Crystal record: Dy5Co2In4 (Pbam)

The starting structure is that of Tb5Ni2In4 (Pbam), with Tb replaced by Dy, and Ni replaced by Co.

Method
VASP relaxed the atoms and the lattice in PBE, with PBE PAW potentials (Co, In_d, Dy_3), a 520 eV cutoff, Gaussian smearing of 0.1 eV and 3×2×8 k-points along the computed cell's own vectors. The spins are collinear and spin–orbit coupling is left out, so no moment has an orbital part. An atom's moment is the part within a sphere round it, so the atoms' moments needn't add up to the cell's.

Computing times, on virtual CPUs of a shared server
Method | k-points | Work | Runs | Total CPU time
PBE (VASP) | 3×2×8 | 1 cell of 22 atoms, relaxed | 5 | 17 h
A total includes any relaxation, mostly from another method's geometry, and further runs for band edges, spin states, other properties or references, whose cells and meshes can differ.

The 4f electrons of Dy are frozen in the core, as in Dy³⁺, so no computed moment includes theirs. By Hund's rules the free ion has 10 μB, from spin and orbit together, and a crystal's field can lower that. The PBE formation energy is against the pure elements, each relaxed by the same method, and has no fitted corrections. In a test on known compounds, such values lay typically 0.05 eV per atom from measured enthalpies, and over 0.18 in one case of ten. It doesn't show whether the crystal is stable against other compounds.

Results
Net spin moment of the 22-atom cell, without the 4f electrons of Dy: PBE gives 0.00 μB
Formation energy: PBE gives −0.435 eV/atom
Volume: PBE gives 23.30 Å³ per atom

In PBE the state given has no atom with a moment of 0.1 μB or more, and no gap or one of under 0.1 eV. Its spins started with sizes of 2.5 μB on Co. The crystal was first relaxed from a start with parallel spins, and two other patterns of signs were then tried at that geometry. Both ended with much the same moments as the first. An order that wasn't tried may lie lower. The relaxation kept the symmetry of the atoms and their starting spins. Any distortions of under 0.02 Å were then averaged out.

Structure
The crystal is orthorhombic (Pbam). Its 22-atom cell in fractional coordinates:
a, b, c = 7.918, 17.964, 3.604 Å; α, β, γ = 90°, 90°, 90°
Co 0.5197 0.1953 0.5
Co 0.4803 0.8047 0.5
Co 0.9803 0.6953 0.5
Co 0.0197 0.3047 0.5
In 0.7053 0.9303 0.5
In 0.2947 0.0697 0.5
In 0.7947 0.4303 0.5
In 0.2053 0.5697 0.5
In 0.5649 0.6517 0.5
In 0.4351 0.3483 0.5
In 0.9351 0.1517 0.5
In 0.0649 0.8483 0.5
Dy 0.5 0.5 0
Dy 0 0 0
Dy 0.7514 0.2777 0
Dy 0.2486 0.7223 0
Dy 0.7486 0.7777 0
Dy 0.2514 0.2223 0
Dy 0.6168 0.0909 0
Dy 0.3832 0.9091 0
Dy 0.8832 0.5909 0
Dy 0.1168 0.4091 0

Spin moments in μB, without the 4f electrons of Dy, in the same order of atoms:
PBE: 0.00 0.00 0.00 0.00 0.00 0.00 0.00 0.00 0.00 0.00 0.00 0.00 0.00 0.00 0.00 0.00 0.00 0.00 0.00 0.00 0.00 0.00